Relaxed structures: HfZrCN

One point defect at a time was put into HfZrCN: C vacancy; N vacancy; Hf-on-Zr antisite. The perfect cell has 36 atoms. Its lattice was held, and the atoms relaxed.

A neutral C vacancy in HfZrCN (P3m1), 36-atom cell, relaxed in PBEsol (VASP):
{"group": "R3m", "cell": {"a": 9.56, "c": 16.449}, "sites": [["C", "3a", 0, 0, 0.3306], ["C", "3a", 0, 0, 0.6677], ["C", "18c", 0.0021, 0.3353, 0.6657], ["Hf", "9b", 0.1049, 0.5524, 0.5797], ["Hf", "9b", 0.1104, 0.5552, 0.2523], ["Hf", "9b", 0.1111, 0.2221, 0.2511], ["N", "3a", 0, 0, 0.1606], ["N", "3a", 0, 0, 0.5016], ["N", "3a", 0, 0, 0.8448], ["N", "18c", 0, 0.3351, 0.5013], ["Zr", "9b", 0.2197, 0.4394, 0.7527], ["Zr", "9b", 0.2217, 0.4434, 0.0805], ["Zr", "9b", 0.2221, 0.4442, 0.4149]]}

A neutral N vacancy in HfZrCN (P3m1), 36-atom cell, relaxed in PBEsol (VASP):
{"group": "R3m", "cell": {"a": 9.56, "c": 16.449}, "sites": [["C", "3a", 0, 0, 0.0047], ["C", "3a", 0, 0, 0.3253], ["C", "3a", 0, 0, 0.6658], ["C", "18c", 0.0014, 0.3347, 0.3325], ["Hf", "9b", 0.1049, 0.5525, 0.9206], ["Hf", "9b", 0.1103, 0.5551, 0.5839], ["Hf", "9b", 0.111, 0.2219, 0.5829], ["N", "3a", 0, 0, 0.4997], ["N", "3a", 0, 0, 0.8368], ["N", "18c", 0, 0.3326, 0.168], ["Zr", "9b", 0.2193, 0.4387, 0.7455], ["Zr", "9b", 0.2219, 0.4439, 0.0824], ["Zr", "9b", 0.2221, 0.111, 0.7502]]}

A neutral Hf-on-Zr antisite in HfZrCN (P3m1), 36-atom cell, relaxed in PBEsol (VASP):
{"group": "R3m", "cell": {"a": 9.56, "c": 16.449}, "sites": [["C", "9b", 0.1105, 0.2211, 0.8885], ["C", "9b", 0.1109, 0.5555, 0.8879], ["C", "9b", 0.111, 0.2221, 0.5546], ["Hf", "3a", 0, 0, 0.9709], ["Hf", "9b", 0.2219, 0.111, 0.8066], ["Hf", "9b", 0.2221, 0.4442, 0.1397], ["Hf", "9b", 0.2222, 0.4443, 0.8066], ["N", "9b", 0.1097, 0.2195, 0.0565], ["N", "9b", 0.1109, 0.5555, 0.0569], ["N", "9b", 0.111, 0.5555, 0.3904], ["Zr", "3a", 0, 0, 0.3041], ["Zr", "3a", 0, 0, 0.6374], ["Zr", "18c", 0.0002, 0.3333, 0.6375]]}
